Relaxed structures: ZrMoP

In ZrMoP, every Zr atom was replaced by Ni, Ru or Hf. Each began in the structure of ZrMoP, and the atoms and the lattice relaxed within its symmetry.

NiMoP (P-62m), unstable to distortion according to a learned potential, relaxed in PBEsol (Quantum ESPRESSO):
{"group": "P-62m", "cell": {"a": 6.408, "c": 3.23}, "sites": [["Mo", "3f", 0, 0.2725, 0], ["Ni", "3g", 0, 0.6044, 0.5], ["P", "1b", 0, 0, 0.5], ["P", "2c", "1/3", "2/3", 0]]}

RuMoP (P-62m), relaxed in PBEsol (Quantum ESPRESSO):
{"group": "P-62m", "cell": {"a": 7.067, "c": 2.789}, "sites": [["Mo", "3f", 0, 0.3214, 0], ["P", "1b", 0, 0, 0.5], ["P", "2c", "1/3", "2/3", 0], ["Ru", "3g", 0, 0.6588, 0.5]]}

HfMoP (P-62m), relaxed in PBEsol (Quantum ESPRESSO):
{"group": "P-62m", "cell": {"a": 6.858, "c": 3.381}, "sites": [["Hf", "3g", 0, 0.5965, 0.5], ["Mo", "3f", 0, 0.2529, 0], ["P", "1b", 0, 0, 0.5], ["P", "2c", "1/3", "2/3", 0]]}

RuMoP (P-62m), held on the lattice of ZrMoP, spin-polarized, relaxed in PBEsol (Quantum ESPRESSO):
{"group": "P-62m", "cell": {"a": 6.881, "c": 3.416}, "sites": [["Mo", "3f", 0, 0.2786, 0], ["P", "1b", 0, 0, 0.5], ["P", "2c", "1/3", "2/3", 0], ["Ru", "3g", 0, 0.6353, 0.5]]}
